Relaxed structures: Mg4ZrAg5

Films of Mg4ZrAg5 were cut with (110) or (101) faces. Each has the bulk's composition, and bare surfaces. Indices refer to the conventional cell of the ordered crystal (P4/mmm). On the tetragonal axes of the simpler crystal in which Mg and Zr aren't told apart, (110) is of the type {110} and (101) is of the type {501}. The in-plane lattice was held at the bulk's, and all atoms relaxed.

Mg4ZrAg5 (P4/mmm), relaxed in r2SCAN:
{"group": "P4/mmm", "cell": {"a": 3.217, "c": 17.764}, "sites": [["Ag", "1d", 0.5, 0.5, 0.5], ["Ag", "2h", 0.5, 0.5, 0.111], ["Ag", "2h", 0.5, 0.5, 0.3054], ["Mg", "2g", 0, 0, 0.2072], ["Mg", "2g", 0, 0, 0.4028], ["Zr", "1a", 0, 0, 0]]}

Mg4ZrAg5 (P4/mmm), relaxed in PBEsol:
{"group": "P4/mmm", "cell": {"a": 3.186, "c": 17.716}, "sites": [["Ag", "1d", 0.5, 0.5, 0.5], ["Ag", "2h", 0.5, 0.5, 0.11], ["Ag", "2h", 0.5, 0.5, 0.3048], ["Mg", "2g", 0, 0, 0.2063], ["Mg", "2g", 0, 0, 0.4025], ["Zr", "1a", 0, 0, 0]]}

The (110) surface of Mg4ZrAg5 (P4/mmm), 8.9 Å film, relaxed in r2SCAN:
40
Lattice="17.764 0 0 0 4.5491 0 0 0 19.6662" pbc="T T F"
Mg 7.194 2.275 6.248
Mg 10.57 2.275 6.248
Mg 3.686 2.275 6.318
Mg 14.078 2.275 6.318
Ag 5.492 0 6.51
Ag 8.882 0 6.495
Ag 12.272 0 6.51
Ag 1.955 0 6.627
Ag 15.809 0 6.627
Zr 0 2.275 6.727
Ag 5.491 2.275 8.603
Ag 8.882 2.275 8.588
Ag 12.273 2.275 8.603
Mg 3.788 0 8.708
Mg 7.196 0 8.736
Mg 10.568 0 8.736
Mg 13.976 0 8.708
Ag 2.101 2.275 8.716
Ag 15.663 2.275 8.716
Zr 0 0 8.834
Zr 0 2.275 10.832
Mg 7.196 2.275 10.93
Mg 10.568 2.275 10.93
Ag 2.101 0 10.95
Ag 15.663 0 10.95
Mg 3.788 2.275 10.958
Mg 13.976 2.275 10.958
Ag 5.491 0 11.064
Ag 8.882 0 11.079
Ag 12.273 0 11.064
Zr 0 0 12.94
Ag 1.955 2.275 13.039
Ag 15.809 2.275 13.039
Ag 5.492 2.275 13.156
Ag 8.882 2.275 13.171
Ag 12.272 2.275 13.156
Mg 3.686 0 13.349
Mg 14.078 0 13.349
Mg 7.194 0 13.418
Mg 10.57 0 13.418

The (110) surface of Mg4ZrAg5 (P4/mmm), 8.9 Å film, relaxed in PBEsol:
40
Lattice="17.6974 0 0 0 4.5084 0 0 0 19.6662" pbc="T T F"
Mg 7.162 2.254 6.241
Mg 10.535 2.254 6.241
Mg 3.653 2.254 6.322
Mg 14.044 2.254 6.322
Ag 5.465 0 6.538
Ag 8.849 0 6.529
Ag 12.232 0 6.538
Ag 1.931 0 6.666
Ag 15.766 0 6.666
Zr 0 2.254 6.781
Ag 5.465 2.254 8.587
Ag 8.849 2.254 8.573
Ag 12.232 2.254 8.587
Mg 3.775 0 8.721
Mg 13.923 0 8.721
Ag 2.088 2.254 8.727
Ag 15.609 2.254 8.727
Mg 7.166 0 8.752
Mg 10.532 0 8.752
Zr 0 0 8.859
Zr 0 2.254 10.807
Ag 2.088 0 10.939
Ag 15.609 0 10.939
Mg 3.775 2.254 10.945
Mg 7.166 2.254 10.914
Mg 10.532 2.254 10.914
Mg 13.923 2.254 10.945
Ag 5.465 0 11.079
Ag 8.849 0 11.093
Ag 12.232 0 11.079
Zr 0 0 12.885
Ag 1.931 2.254 13.001
Ag 15.766 2.254 13.001
Ag 5.465 2.254 13.128
Ag 8.849 2.254 13.137
Ag 12.232 2.254 13.128
Mg 3.653 0 13.344
Mg 14.044 0 13.344
Mg 7.162 0 13.425
Mg 10.535 0 13.425

The (101) surface of Mg4ZrAg5 (P4/mmm), 12.4 Å film, relaxed in r2SCAN:
40
Lattice="18.0522 0 0 0 3.2167 0 0 0 24.7832" pbc="T T F"
Mg 10.488 0 6.269
Ag 1.687 1.608 6.7
Mg 14.172 0 7.066
Ag 5.175 1.608 7.079
Ag 8.358 1.608 7.289
Ag 12.001 1.608 7.985
Zr 17.666 0 8.097
Mg 3.231 0 8.414
Mg 6.603 0 8.837
Ag 15.366 1.608 8.99
Mg 9.863 0 9.241
Ag 1.347 1.608 9.906
Mg 13.22 0 10.033
Ag 4.697 1.608 10.271
Ag 7.997 1.608 10.727
Zr 17.061 0 10.983
Ag 11.173 1.608 11.206
Mg 2.824 0 11.67
Ag 14.667 1.608 11.909
Mg 6.108 0 12.131
Mg 9.325 0 12.652
Ag 0.766 1.608 12.874
Mg 12.609 0 13.113
Ag 4.26 1.608 13.578
Zr 16.424 0 13.8
Ag 7.436 1.608 14.056
Ag 10.736 1.608 14.512
Mg 2.213 0 14.75
Ag 14.086 1.608 14.877
Mg 5.57 0 15.542
Ag 0.067 1.608 15.793
Mg 8.83 0 15.946
Mg 12.202 0 16.37
Zr 15.82 0 16.686
Ag 3.432 1.608 16.799
Ag 7.075 1.608 17.494
Mg 1.261 0 17.717
Ag 10.258 1.608 17.705
Ag 13.746 1.608 18.084
Mg 4.945 0 18.514

The (101) surface of Mg4ZrAg5 (P4/mmm), 12.4 Å film, relaxed in PBEsol:
40
Lattice="17.9818 0 0 0 3.1879 0 0 0 24.7832" pbc="T T F"
Mg 10.418 0 6.303
Ag 1.597 1.594 6.723
Mg 14.144 0 7.106
Ag 5.205 1.594 7.153
Ag 8.296 1.594 7.32
Ag 11.959 1.594 8.008
Zr 17.579 0 8.136
Mg 3.189 0 8.377
Mg 6.601 0 8.9
Ag 15.31 1.594 9.052
Mg 9.83 0 9.258
Ag 1.325 1.594 9.91
Mg 13.168 0 10.058
Ag 4.637 1.594 10.238
Ag 8.006 1.594 10.772
Zr 16.995 0 10.993
Ag 11.127 1.594 11.22
Mg 2.799 0 11.663
Ag 14.627 1.594 11.927
Mg 6.065 0 12.091
Mg 9.308 0 12.693
Ag 0.746 1.594 12.856
Mg 12.574 0 13.121
Ag 4.246 1.594 13.563
Zr 16.36 0 13.79
Ag 7.367 1.594 14.011
Ag 10.736 1.594 14.545
Mg 2.205 0 14.725
Ag 14.048 1.594 14.873
Mg 5.543 0 15.525
Ag 0.063 1.594 15.731
Mg 8.772 0 15.883
Mg 12.184 0 16.407
Zr 15.776 0 16.647
Ag 3.413 1.594 16.775
Ag 7.077 1.594 17.463
Ag 10.168 1.594 17.63
Mg 1.228 0 17.677
Ag 13.776 1.594 18.06
Mg 4.955 0 18.48
